Relaxed structures: CePd2Si2

Biaxial strain was applied to CePd2Si2 in the (001) plane. Positive strain is tensile. The atoms and the rest of the lattice relaxed, so that the only stress is the imposed one.

CePd2Si2 (I4/mmm), -0.8% biaxial strain in the (001) plane, spin-polarized, relaxed in PBEsol:
{"group": "I4/mmm", "cell": {"a": 4.099, "c": 10.075}, "sites": [["Ce", "2a", 0, 0, 0], ["Pd", "4d", 0, 0.5, 0.25], ["Si", "4e", 0, 0, 0.3841]]}

CePd2Si2 (I4/mmm), -1.6% biaxial strain in the (001) plane, relaxed in PBEsol:
{"group": "I4/mmm", "cell": {"a": 4.066, "c": 10.16}, "sites": [["Ce", "2a", 0, 0, 0], ["Pd", "4d", 0, 0.5, 0.25], ["Si", "4e", 0, 0, 0.3851]]}

CePd2Si2 (I4/mmm), -2.4% biaxial strain in the (001) plane, relaxed in PBEsol:
{"group": "I4/mmm", "cell": {"a": 4.033, "c": 10.245}, "sites": [["Ce", "2a", 0, 0, 0], ["Pd", "4d", 0, 0.5, 0.25], ["Si", "4e", 0, 0, 0.3861]]}

CePd2Si2 (I4/mmm), -2.4% biaxial strain in the (001) plane, other dimensions held, relaxed in PBEsol:
{"group": "I4/mmm", "cell": {"a": 4.033, "c": 9.99}, "sites": [["Ce", "2a", 0, 0, 0], ["Pd", "4d", 0, 0.5, 0.25], ["Si", "4e", 0, 0, 0.3853]]}
